Relaxed structures: Cs4Ca4AsPSb2

The P and Sb atoms of Cs4Ca4AsPSb2 were arranged in different patterns on the sites that they share. All patterns used one cell of 24 atoms with 6 of these sites, and the atoms and the lattice relaxed.

Cs4Ca4AsPSb2 (Fmm2), relaxed in r2SCAN (VASP):
{"group": "Fmm2", "cell": {"a": 10.576, "b": 10.578, "c": 17.139}, "sites": [["As", "4a", 0, 0, 0.4064], ["Ca", "8c", 0, 0.248, 0.8246], ["Ca", "8d", 0.248, 0, 0.8246], ["Cs", "4a", 0, 0, 0.1307], ["Cs", "4a", 0, 0, 0.6325], ["Cs", "8b", 0.25, 0.25, 0.0011], ["P", "4a", 0, 0, 0.9003], ["Sb", "8b", 0.25, 0.25, 0.2244]]}

Cs4Ca4AsPSb2 (Fmm2), relaxed in PBEsol (VASP):
{"group": "Fmm2", "cell": {"a": 10.447, "b": 10.451, "c": 16.823}, "sites": [["As", "4a", 0, 0, 0.4078], ["Ca", "8c", 0, 0.2479, 0.8248], ["Ca", "8d", 0.2479, 0, 0.8247], ["Cs", "4a", 0, 0, 0.1312], ["Cs", "4a", 0, 0, 0.6332], ["Cs", "8b", 0.25, 0.25, 0.0006], ["P", "4a", 0, 0, 0.9014], ["Sb", "8b", 0.25, 0.25, 0.2227]]}

Cs4Ca4AsPSb2 (C2), relaxed in r2SCAN (VASP):
{"group": "C2", "cell": {"a": 10.619, "b": 17.136, "c": 7.479, "beta": 134.76}, "sites": [["As", "2b", 0, 0.5992, 0.5], ["Ca", "4c", 0.2394, 0.6826, 0.4875], ["Ca", "4c", 0.2395, 0.6826, 0.9915], ["Cs", "2a", 0, 0.5025, 0], ["Cs", "2a", 0, 0.9926, 0], ["Cs", "2b", 0, 0.371, 0.5], ["Cs", "2b", 0, 0.862, 0.5], ["P", "2a", 0, 0.7586, 0], ["Sb", "2a", 0, 0.2793, 0], ["Sb", "2b", 0, 0.085, 0.5]]}

Cs4Ca4AsPSb2 (C2), relaxed in PBEsol (VASP):
{"group": "C2", "cell": {"a": 10.492, "b": 16.81, "c": 7.39, "beta": 134.76}, "sites": [["As", "2b", 0, 0.5974, 0.5], ["Ca", "4c", 0.2397, 0.6827, 0.4876], ["Ca", "4c", 0.2397, 0.6827, 0.9917], ["Cs", "2a", 0, 0.503, 0], ["Cs", "2a", 0, 0.9931, 0], ["Cs", "2b", 0, 0.3703, 0.5], ["Cs", "2b", 0, 0.8615, 0.5], ["P", "2a", 0, 0.7601, 0], ["Sb", "2a", 0, 0.2806, 0], ["Sb", "2b", 0, 0.0837, 0.5]]}

Cs4Ca4AsPSb2 (Aem2), relaxed in PBEsol (VASP):
{"group": "Aem2", "cell": {"a": 10.481, "b": 10.479, "c": 16.787}, "sites": [["As", "4c", 0.2467, 0.25, 0.4028], ["Ca", "4c", 0.0031, 0.25, 0.3137], ["Ca", "4c", 0.4948, 0.25, 0.3209], ["Ca", "8d", 0.2393, 0.0041, 0.3173], ["Cs", "4a", 0, 0, 0.008], ["Cs", "4b", 0.5, 0, 0.4968], ["Cs", "4c", 0.2455, 0.25, 0.1387], ["Cs", "4c", 0.249, 0.25, 0.6303], ["P", "4a", 0, 0, 0.2369], ["Sb", "4b", 0.5, 0, 0.2204], ["Sb", "4c", 0.2473, 0.25, 0.9165]]}

Cs4Ca4AsPSb2 (Ama2), relaxed in PBEsol (VASP):
{"group": "Ama2", "cell": {"a": 10.478, "b": 10.483, "c": 16.794}, "sites": [["As", "4b", 0.25, 0.2465, 0.4026], ["Ca", "4b", 0.25, 0.0025, 0.3129], ["Ca", "4b", 0.25, 0.4941, 0.3218], ["Ca", "8c", 0.0041, 0.2414, 0.3171], ["Cs", "4a", 0, 0, 0.0086], ["Cs", "4a", 0, 0, 0.4965], ["Cs", "4b", 0.25, 0.2471, 0.1386], ["Cs", "4b", 0.25, 0.2482, 0.63], ["P", "4a", 0, 0, 0.2376], ["Sb", "4a", 0, 0, 0.7201], ["Sb", "4b", 0.25, 0.2498, 0.9164]]}
